Relaxed structures from a DFT study of Na on In's site in In2O3 (Ia-3); C2-symmetric In site, neutral

They can include metastable forms, forms that only their symmetry keeps from distorting, and reference structures, such as a clean host or a free molecule. Many lattices were held, and may come from another functional.

A supercell with the defect (31 In, 1 Na and 48 O atoms), relaxed in r2SCAN:
80
Lattice="0 0 -10.1756 0 10.1756 0 10.1756 0 0" pbc="T T T"
In 10.135 0.071 -10.16
In 5.099 5.09 -10.167
In 7.62 7.302 -10.157
In 5.059 10.169 -10.159
O 3.739 1.426 -9.321
O 6.494 3.747 -9.202
O 1.393 6.594 -9.155
O 8.776 8.836 -9.196
O 9.118 1.486 -8.88
O 0.959 3.719 -8.854
O 4.103 8.649 -8.926
O 3.719 4.162 -8.762
O 6.063 6.519 -8.815
O 6.418 0.963 -8.742
O 8.825 6.055 -8.744
O 1.013 9.671 -8.195
In 5.033 2.524 -7.975
In 10.11 7.62 -7.896
Na 3.096 0.002 -7.631
In 7.946 0 -7.632
In 2.19 5.088 -7.632
In 7.264 5.088 -7.631
In 10.11 2.556 -7.367
In 5.033 7.652 -7.289
O 1.012 0.504 -7.069
O 8.826 4.121 -6.52
O 3.719 6.014 -6.502
O 6.418 9.212 -6.521
O 6.063 3.657 -6.448
O 0.96 6.457 -6.409
O 9.118 8.69 -6.384
O 4.105 1.529 -6.336
O 8.778 1.34 -6.067
O 1.393 3.581 -6.108
O 6.494 6.428 -6.061
O 3.739 8.751 -5.943
In 5.059 0.006 -5.104
In 7.62 2.874 -5.106
In 5.099 5.086 -5.097
In 10.172 5.057 -5.079
In 2.569 7.28 -5.063
In 7.58 7.949 -5.058
In 10.135 10.105 -5.104
In 2.634 2.242 -5.043
O 6.52 1.336 -4.128
O 3.677 3.781 -4.098
O 8.751 6.416 -4.1
O 1.405 8.816 -4.061
O 0.994 1.403 -3.89
O 9.212 3.64 -3.759
O 6.449 4.112 -3.67
O 1.345 6.049 -3.659
O 4.142 6.496 -3.728
O 6.072 8.762 -3.732
O 3.756 0.995 -3.605
O 8.839 9.184 -3.626
In 5.118 2.551 -2.875
In 0.003 7.63 -2.852
In 2.21 0 -2.544
In 7.283 0 -2.544
In 2.905 5.088 -2.544
In 7.976 5.088 -2.544
In 0.003 2.545 -2.236
In 5.118 7.625 -2.212
O 8.839 0.992 -1.461
O 3.756 9.181 -1.482
O 6.072 1.413 -1.355
O 4.141 3.681 -1.36
O 1.345 4.127 -1.429
O 6.45 6.064 -1.418
O 9.213 6.536 -1.329
O 0.993 8.773 -1.197
O 1.405 1.36 -1.025
O 8.751 3.759 -0.988
O 3.677 6.396 -0.99
O 6.519 8.839 -0.959
In 7.58 2.227 -0.03
In 2.569 2.896 -0.024
In 10.172 5.119 -0.009
In 2.634 7.934 -0.044

A supercell with the defect (63 In, 1 Na and 96 O atoms), relaxed in r2SCAN:
160
Lattice="-10.1756 -10.1756 0 -10.1756 0 -10.1756 0 -10.1756 -10.1756" pbc="T T T"
O -11.593 -11.517 -19.372
O -14.297 -13.83 -19.003
O -16.611 -16.205 -18.925
O -9.16 -10.681 -18.369
In -13.075 -15.276 -17.815
In -12.435 -10.176 -17.808
In -15.293 -12.727 -17.465
In -10.247 -7.633 -17.54
O -9.159 -9.67 -17.246
O -16.629 -14.307 -16.679
O -13.974 -11.145 -16.692
O -14.285 -16.685 -16.619
O -11.271 -11.646 -16.579
O -16.224 -18.824 -16.51
O -18.955 -16.773 -16.281
O -13.857 -13.922 -16.242
O -11.594 -8.836 -16.243
In -12.722 -17.469 -15.275
In -15.257 -15.264 -15.272
In -10.175 -15.267 -15.254
In -10.226 -10.243 -15.297
In -10.18 -5.118 -15.264
In -17.816 -13.075 -15.248
In -12.777 -12.397 -15.234
In -7.534 -7.942 -15.226
O -13.827 -19.008 -14.285
O -16.68 -16.568 -14.268
O -11.614 -13.928 -14.287
O -8.777 -11.522 -14.317
O -13.843 -8.839 -14.311
O -9.186 -8.767 -14.081
O -11.147 -16.694 -13.925
O -16.227 -13.83 -13.925
O -14.307 -11.591 -13.922
O -11.138 -6.533 -13.93
O -13.917 -16.234 -13.84
O -19.012 -14.311 -13.838
O -8.827 -14.286 -13.835
O -11.536 -11.159 -13.825
O -6.414 -9.192 -13.788
In -15.242 -17.802 -13.053
In -10.183 -12.728 -13.065
In -7.971 -10.197 -12.758
In -17.455 -15.264 -12.72
In -12.377 -15.264 -12.72
In -13.066 -10.166 -12.718
In -2.89 -10.186 -12.721
In -12.375 -5.088 -12.72
In -10.183 -17.8 -12.375
In -15.242 -12.726 -12.386
In -5.08 -12.721 -12.379
In -10.164 -7.638 -12.413
O -16.589 -11.16 -11.651
O -11.536 -19.369 -11.615
O -8.826 -16.242 -11.604
O -13.917 -14.293 -11.599
O -6.438 -11.155 -11.61
O -11.497 -9.195 -11.624
O -8.836 -6.041 -11.602
O -11.148 -13.834 -11.515
O -9.2 -11.598 -11.537
O -4.132 -8.761 -11.517
O -14.264 -8.75 -11.535
O -6.051 -6.523 -11.514
O -11.139 -3.644 -11.51
O -19.36 -11.585 -11.358
O -11.614 -16.6 -11.153
O -16.68 -13.96 -11.171
O -13.827 -11.519 -11.154
O -8.745 -8.818 -11.225
O -11.588 -6.424 -11.158
O -6.51 -13.915 -11.14
O -3.667 -11.513 -11.128
In -7.6 -17.469 -10.182
In -10.175 -15.261 -10.185
In -12.723 -13.058 -10.165
In -17.71 -12.41 -10.213
In -7.636 -12.382 -10.182
In -15.262 -10.18 -10.159
In -10.169 -10.174 -10.196
In -5.117 -10.178 -10.177
In -12.714 -7.969 -10.178
In -2.602 -7.955 -10.205
In -7.64 -7.278 -10.192
In -15.261 -5.088 -10.175
In -10.179 -5.058 -10.176
In -5.081 -5.088 -10.168
In -12.73 -2.88 -10.169
In -0.05 -10.109 -10.143
O -16.571 -8.754 -9.318
O -8.754 -13.92 -9.201
O -11.587 -11.52 -9.206
O -6.557 -8.827 -9.211
O -13.837 -6.431 -9.211
O -3.681 -6.429 -9.198
O -8.779 -3.579 -9.158
O -9.216 -16.696 -8.852
O -16.223 -11.704 -8.929
O -1.096 -8.707 -8.861
O -14.285 -13.842 -8.82
O -6.078 -11.602 -8.829
O -8.838 -11.145 -8.763
O -11.108 -8.737 -8.848
O -9.206 -6.451 -8.835
O -6.454 -6.046 -8.761
O -11.518 -14.299 -8.747
O -13.878 -9.21 -8.746
O -3.799 -9.207 -8.747
O -11.529 -4.115 -8.747
In -10.171 -12.732 -7.975
In -15.287 -7.657 -7.976
In -5.118 -7.625 -7.974
In -10.247 -2.543 -7.9
In -7.982 -15.292 -7.641
Na -17.24 -10.177 -7.629
In -12.348 -10.176 -7.632
In -7.307 -10.176 -7.632
In -7.982 -5.06 -7.623
In -2.9 -5.076 -7.625
In -10.171 -7.62 -7.29
In -5.112 -2.52 -7.287
O -13.878 -11.142 -6.518
O -8.838 -9.207 -6.501
O -11.517 -6.053 -6.517
O -1.353 -6.062 -6.517
O -6.436 -4.147 -6.515
O -9.206 -13.901 -6.429
O -11.107 -11.615 -6.416
O -6.079 -8.751 -6.436
O -4.121 -6.522 -6.437
O -9.216 -3.656 -6.412
O -6.556 -11.526 -6.053
O -11.587 -8.832 -6.058
O -8.754 -6.432 -6.063
O -3.661 -3.746 -6.053
O -6.394 -1.423 -5.944
In -12.714 -12.383 -5.086
In -15.261 -10.172 -5.104
In -10.169 -10.178 -5.068
In -5.117 -10.174 -5.087
In -7.636 -7.97 -5.083
In -2.554 -7.296 -5.095
In -5.085 -5.089 -5.089
In -7.6 -2.883 -5.081
O -6.509 -6.438 -4.124
O -1.413 -3.753 -4.106
O -8.744 -11.534 -4.039
O -6.438 -9.197 -3.654
O -9.2 -8.754 -3.727
O -3.73 -6.064 -3.667
O -6.045 -3.689 -3.723
O -4.087 -1.427 -3.728
O -11.496 -11.157 -3.64
In -10.164 -12.714 -2.85
In -5.08 -7.631 -2.886
In -7.971 -10.155 -2.506
In -7.281 -5.088 -2.544
O -6.044 -6.489 -1.365
O -3.73 -4.112 -1.421
O -8.777 -8.83 -0.947

A supercell with the defect (31 In, 1 Na and 48 O atoms), relaxed in HSE06:
80
Lattice="0 0 -10.1514 0 10.1514 0 10.1514 0 0" pbc="T T T"
In 10.106 0.07 -10.137
In 5.087 5.076 -10.143
In 7.601 7.282 -10.134
In 5.048 10.143 -10.136
O 3.74 1.43 -9.309
O 6.477 3.737 -9.179
O 8.753 8.813 -9.173
O 1.387 6.582 -9.132
O 9.093 1.483 -8.86
O 4.092 8.621 -8.911
O 0.957 3.711 -8.832
O 6.05 6.5 -8.795
O 6.403 0.96 -8.722
O 3.707 4.152 -8.743
O 8.802 6.041 -8.725
O 0.991 9.659 -8.167
In 5.021 2.518 -7.958
In 10.082 7.6 -7.878
Na 3.088 0 -7.614
In 2.183 5.075 -7.614
In 7.243 5.075 -7.614
In 7.927 10.15 -7.614
In 10.082 2.55 -7.35
In 5.021 7.632 -7.27
O 0.991 0.49 -7.062
O 8.802 4.109 -6.504
O 3.708 5.998 -6.485
O 6.403 9.189 -6.506
O 6.05 3.649 -6.433
O 0.958 6.438 -6.395
O 9.093 8.667 -6.368
O 4.094 1.529 -6.317
O 8.754 1.337 -6.056
O 1.387 3.568 -6.096
O 6.477 6.412 -6.048
O 3.74 8.72 -5.92
In 5.047 0.007 -5.092
In 7.601 2.867 -5.094
In 10.146 5.045 -5.068
In 5.087 5.074 -5.085
In 10.106 10.079 -5.09
In 2.631 2.242 -5.026
In 2.563 7.259 -5.05
In 7.561 7.929 -5.048
O 6.503 1.334 -4.116
O 3.671 3.773 -4.084
O 8.729 6.4 -4.088
O 1.399 8.793 -4.048
O 0.995 1.396 -3.887
O 9.192 3.631 -3.75
O 6.435 4.099 -3.662
O 1.343 6.035 -3.652
O 4.131 6.478 -3.718
O 6.063 8.741 -3.723
O 3.748 0.995 -3.595
O 8.818 9.159 -3.618
In 5.108 2.543 -2.867
In 0.002 7.611 -2.847
In 2.205 -0.001 -2.538
In 7.265 -0.001 -2.538
In 2.899 5.075 -2.538
In 7.958 5.075 -2.538
In 0.002 2.538 -2.23
In 5.107 7.607 -2.209
O 8.818 0.99 -1.459
O 3.747 9.155 -1.481
O 6.064 1.409 -1.353
O 4.131 3.673 -1.359
O 1.343 4.115 -1.424
O 6.436 6.05 -1.414
O 9.192 6.519 -1.327
O 0.995 8.753 -1.19
O 1.399 1.356 -1.027
O 8.729 3.749 -0.989
O 3.672 6.378 -0.993
O 6.503 8.816 -0.96
In 2.631 7.907 -0.051
In 7.561 2.221 -0.029
In 2.563 2.891 -0.026
In 10.146 5.105 -0.009

A supercell with the defect (31 In, 1 Na and 48 O atoms), relaxed in PBEsol:
80
Lattice="0 0 -10.1698 0 10.1698 0 10.1698 0 0" pbc="T T T"
In 10.127 0.068 -10.153
In 5.097 5.085 -10.161
In 7.614 7.294 -10.153
In 5.056 10.162 -10.155
O 3.737 1.425 -9.314
O 6.489 3.743 -9.195
O 1.391 6.588 -9.15
O 8.768 8.829 -9.193
O 9.106 1.481 -8.873
O 4.104 8.64 -8.925
O 0.961 3.714 -8.848
O 3.717 4.158 -8.758
O 6.061 6.511 -8.811
O 6.411 0.963 -8.739
O 8.821 6.052 -8.741
O 0.996 9.67 -8.186
In 5.031 2.525 -7.972
In 10.103 7.617 -7.895
Na 3.094 0 -7.628
In 7.941 -0.001 -7.628
In 2.187 5.084 -7.628
In 7.26 5.084 -7.628
In 10.103 2.551 -7.36
In 5.031 7.643 -7.284
O 0.996 0.498 -7.07
O 8.821 4.116 -6.515
O 3.718 6.011 -6.498
O 6.411 9.205 -6.516
O 6.061 3.657 -6.444
O 0.962 6.454 -6.407
O 9.106 8.687 -6.383
O 4.106 1.53 -6.33
O 8.769 1.34 -6.063
O 1.392 3.58 -6.105
O 6.49 6.424 -6.06
O 3.737 8.744 -5.942
In 5.055 0.006 -5.1
In 7.614 2.874 -5.102
In 5.097 5.083 -5.094
In 10.167 5.053 -5.078
In 2.569 7.273 -5.06
In 7.574 7.945 -5.056
In 10.128 10.1 -5.102
In 2.634 2.242 -5.038
O 6.513 1.335 -4.122
O 3.679 3.778 -4.092
O 8.748 6.413 -4.098
O 1.401 8.811 -4.061
O 0.994 1.401 -3.885
O 9.206 3.64 -3.756
O 6.447 4.108 -3.669
O 1.345 6.046 -3.659
O 4.139 6.489 -3.726
O 6.067 8.759 -3.731
O 3.753 0.993 -3.605
O 8.832 9.176 -3.627
In 5.116 2.548 -2.875
In 0.002 7.625 -2.854
In 2.204 -0.001 -2.543
In 2.905 5.084 -2.543
In 7.975 5.084 -2.543
In 7.277 10.169 -2.543
In 0.002 2.543 -2.232
In 5.115 7.62 -2.21
O 8.833 0.991 -1.458
O 3.753 9.175 -1.481
O 6.068 1.408 -1.355
O 4.139 3.679 -1.36
O 1.345 4.122 -1.426
O 6.447 6.059 -1.417
O 9.206 6.53 -1.33
O 0.993 8.767 -1.2
O 1.402 1.357 -1.023
O 8.749 3.755 -0.988
O 3.68 6.391 -0.994
O 6.514 8.832 -0.963
In 7.574 2.223 -0.031
In 2.569 2.896 -0.026
In 10.167 5.115 -0.009
In 2.634 7.926 -0.048
